Relaxed structures: Ag3Sb

One point defect at a time was put into Ag3Sb: Ag vacancy (site 1 of 2); Sb vacancy; Ag interstitial. The perfect cell has 32 atoms. Its lattice was held, and the atoms relaxed.

A neutral Ag vacancy (site 1 of 2) in Ag3Sb (Pmmn), 32-atom cell, relaxed in PBE:
{"group": "Imm2", "cell": {"a": 9.801, "b": 12.065, "c": 10.773}, "sites": [["Ag", "2a", 0, 0, 0.5862], ["Ag", "2b", 0, 0.5, 0.0859], ["Ag", "2b", 0, 0.5, 0.5875], ["Ag", "4d", 0, 0.124, 0.8273], ["Ag", "4d", 0, 0.125, 0.3232], ["Ag", "4d", 0, 0.3755, 0.8277], ["Ag", "4d", 0, 0.3794, 0.3307], ["Ag", "8e", 0.2484, 0.3754, 0.1733], ["Ag", "8e", 0.2487, 0.1257, 0.1708], ["Ag", "8e", 0.2491, 0.2487, 0.9134], ["Sb", "4c", 0.2435, 0, 0.9215], ["Sb", "4c", 0.2469, 0, 0.4115], ["Sb", "4d", 0, 0.2487, 0.5833], ["Sb", "4d", 0, 0.2499, 0.0862]]}

A neutral Sb vacancy in Ag3Sb (Pmmn), 32-atom cell, relaxed in PBE:
{"group": "Imm2", "cell": {"a": 9.801, "b": 12.065, "c": 10.773}, "sites": [["Ag", "4c", 0.2456, 0, 0.8331], ["Ag", "4c", 0.2497, 0, 0.3407], ["Ag", "4d", 0, 0.1189, 0.4297], ["Ag", "4d", 0, 0.1246, 0.9172], ["Ag", "4d", 0, 0.2364, 0.6651], ["Ag", "4d", 0, 0.2487, 0.1622], ["Ag", "4d", 0, 0.3693, 0.4252], ["Ag", "4d", 0, 0.3737, 0.9224], ["Ag", "8e", 0.2459, 0.1219, 0.58], ["Ag", "8e", 0.249, 0.3749, 0.5773], ["Sb", "2a", 0, 0, 0.1641], ["Sb", "2b", 0, 0.5, 0.1647], ["Sb", "2b", 0, 0.5, 0.6652], ["Sb", "8e", 0.2482, 0.2464, 0.8296]]}

A neutral Ag interstitial in Ag3Sb (Pmmn), 32-atom cell, relaxed in PBE:
33
Lattice="-4.9006 -6.0327 -5.3864 4.9006 6.0327 -5.3864 4.9006 -6.0327 -5.3864" pbc="T T T"
Sb 4.643 -6.287 -12.663
Ag 5.437 -3.558 -12.619
Ag 7.451 -1.508 -11.835
Ag 2.643 -4.497 -11.582
Ag 2.244 -7.371 -11.538
Ag 2.21 -0.676 -10.747
Ag 4.897 -1.736 -10.304
Ag 0.086 -10.638 -10.028
Ag 5.031 -4.619 -9.997
Ag 0.3 -4.607 -9.885
Ag -0.213 -1.704 -9.858
Ag -0.081 -7.66 -9.836
Ag 7.21 -0.095 -9.239
Sb 2.502 -8.894 -9.1
Ag 2.632 -5.973 -9.031
Sb 2.502 -2.916 -9.004
Sb 7.185 -2.943 -8.977
Ag 2.272 0.392 -8.315
Ag -1.657 -8.067 -7.381
Sb 0.149 -5.932 -7.202
Ag 4.857 -2.869 -7.166
Sb 4.91 0.132 -7.187
Ag 0.175 -3.088 -7.096
Ag 5.242 3.136 -7.036
Ag 2.719 -4.618 -6.45
Ag -2.421 -4.176 -6.414
Ag 2.492 -1.437 -6.163
Ag 2.871 1.692 -5.939
Ag 0.026 -1.514 -4.617
Ag -0.336 -4.809 -4.55
Sb 2.148 -3.331 -4.037
Ag 2.561 0.099 -3.658
Sb 0.191 -0.028 -1.885
